Ag2VCrO4 (P2/c)

The starting structure is that of Li2VCrO4 (P2/c), with Li replaced by Ag.

VASP relaxed the atoms and the lattice in PBE+U, with PBE PAW potentials (O, V_pv, Cr_pv, Ag), a 520 eV cutoff, Gaussian smearing of 0.05 eV, U = 3.25 eV on V d, U = 3.7 eV on Cr d and 4×4×5 k-points along the computed cell's own vectors. r2SCAN was run once at that geometry, with no U, from the same starting spins. Its potential for Cr has the 3p shell in the core. The spins are collinear and spin–orbit coupling is left out, so no moment has an orbital part. An atom's moment is the part within a sphere round it, so the atoms' moments needn't add up to the cell's. In a test, such moments on V to Ni lay typically 0.2 to 0.4 μB from measured ordered moments. In a test, a search of spin orders like the one below ended with antiparallel spins for three in four known antiferromagnets, and with parallel ones for seven in eight ferromagnets.

Computing times, on virtual CPUs of a shared server
Method | k-points | Work | Runs | Total CPU time
PBE+U (VASP) | 4×4×5 | 1 cell of 16 atoms, relaxed | 12 | 9 h
r2SCAN (VASP) | 4×4×5 | 1 cell of 16 atoms, fixed geometry | 1 | 38 min
A total includes any relaxation, mostly from another method's geometry, and further runs for band edges, spin states, other properties or references, whose cells and meshes can differ.

The atoms moved far, or the cell changed much in shape, as it relaxed. So its bonds may not be those of the starting structure. The PBE+U formation energy is against the pure elements, each relaxed by the same method but with no U on V or Cr. It includes the fitted corrections of Wang et al. (2021) that the Materials Project uses: −0.687 eV for each O, −1.700 eV for each V and −1.999 eV for each Cr. In a test on known compounds, such values lay typically 0.05 eV per atom from measured enthalpies, and over 0.18 in one case of ten. It doesn't show whether the crystal is stable against other compounds.

Net spin moment of the 16-atom cell: PBE+U gives 0.00 μB, r2SCAN gives 0.00 μB
Formation energy: PBE+U gives −1.724 eV/atom
Volume: PBE+U gives 12.77 Å³ per atom

In PBE+U the state given has antiparallel spins that cancel, and a gap at the computed k-points. Its spins started with sizes of 3 μB on V and 4 μB on Cr. The crystal was first relaxed from a start with parallel spins, and two other patterns of signs were then tried at that geometry. The lower lay 135 meV per atom of Cr or V below the first state, so it was relaxed in its turn and is the one given. The first had parallel spins, with a net moment of 10.00 μB for this cell. An order that wasn't tried may lie lower. The relaxation kept the symmetry of the atoms and their starting spins. Any distortions of under 0.02 Å were then averaged out.

The crystal is monoclinic (P2/c). Its 16-atom cell in extended XYZ format, in Å:
16
Lattice="6.1817 0 1.8903 0 6.1157 0 -0.2122 0 5.3396" pbc="T T T"
O 4.034 0.769 3.169
O 4.01 3.818 3.218
O 1.959 2.297 4.012
O 3.904 2.297 5.888
O 1.935 5.347 4.061
O 2.041 0.769 1.391
O 3.928 5.347 5.839
O 2.065 3.818 1.342
V 3.038 5.353 2.28
V 2.932 0.762 4.95
Cr 3.038 2.292 2.28
Cr 2.932 3.824 4.95
Ag -0.053 0.78 1.335
Ag -0.053 3.809 1.335
Ag -0.159 2.307 4.005
Ag -0.159 5.336 4.005

Spin moments in μB, in the same order of atoms:
PBE+U: −0.02 −0.01 0.01 0.01 0.02 −0.02 0.02 −0.01 1.86 −1.86 2.93 −2.93 0.00 0.00 0.00 0.00
r2SCAN: −0.02 −0.01 0.01 0.01 0.02 −0.02 0.02 −0.01 1.79 −1.79 2.85 −2.85 0.00 0.00 0.00 0.00